Orthorhombic Cr3GeP from first principles

This crystal was derived from Cr3CP (Cmcm) by replacing C by Ge.

How was it computed?
We optimised the atoms and lattice with plane-wave PBEsol in GPAW, keeping the symmetry. We then ran r2SCAN (VASP) on the result. For comparison we relaxed it with the machine-learned potential SevenNet-0.

Computing times, on virtual CPUs of a shared Intel Xeon server
Method | k-points | One run
PBEsol (GPAW) | 11×11×4 | 3.2 min on 8 CPUs
r2SCAN (VASP) | 11×11×4 | not given
MS-PBEl (VASP) | 11×11×4 | not given
SevenNet-0 | n/a | under 1 s on 1 CPU
PBEsol+DMFT (w2dynamics) | 12×12×6 | not given
One run is the wall time to compute the 10-atom cell from scratch, at fixed geometry with those k-points, plus any analysis of its bands, orbitals and charges, which differs between methods. DMFT's k-points and times are for primitive cells, which can have fewer atoms, and one run covers its bands and all the iterations of its loop.

An atom moved by 1.2 Å as the cell relaxed, so its bonds may not be those that it was built with. The cell's proportions changed by 29% as it relaxed. A machine-learned potential finds that this structure, once disturbed, distorts and gains at least 11 meV per atom. The properties listed below are for a state with no moment on Cr. The formation energy's elemental references include orthorhombic P. The density of states is a broadened average over interpolated bands, and can be 20% or more from the value at the Fermi level itself. The k-mesh alone can make changes of about 3% in the density of states, so its trend here is hardly resolved.

Where are the atoms?
data_Cr3GeP
_symmetry_space_group_name_H-M 'Cmcm'
_symmetry_Int_Tables_number 63
_cell_length_a 2.937
_cell_length_b 12.509
_cell_length_c 7.171
_cell_angle_alpha 90
_cell_angle_beta 90
_cell_angle_gamma 90
loop_
_atom_site_label
_atom_site_fract_x
_atom_site_fract_y
_atom_site_fract_z
Ge1 0 0 0
P1 0 0.2162 0.25
Cr1 0 0.1448 0.75
Cr2 0 0.6676 0.0273

What is known of its stability?
At 0 K, SevenNet-0 finds no imaginary vibration in a supercell of 80 atoms.

What does the calculation predict?
Method | Formation energy (eV/atom) | Volume per atom (Å³) | Bulk modulus (GPa) | Density of states at E_F (states/eV per atom)
PBEsol | −0.073 | 13.17 | n/a | 1.02
SevenNet-0 | −0.284 | 13.56 | 157 | n/a
r2SCAN | n/a | n/a | n/a | 0.92

It has no band gap in PBEsol, and the states at the Fermi level are mainly Cr d. Dynamical mean-field theory (PBEsol+DMFT in w2dynamics; U = 4.5 eV and J = 0.7 eV on Cr d; a static U of 2 eV on P p) describes the paramagnet at 600 K. Such results depend on U and J, and some true Mott insulators stay metals. The paramagnet is a Fermi liquid. It has a mass enhancement of 1.4 and no large unscreened d moment.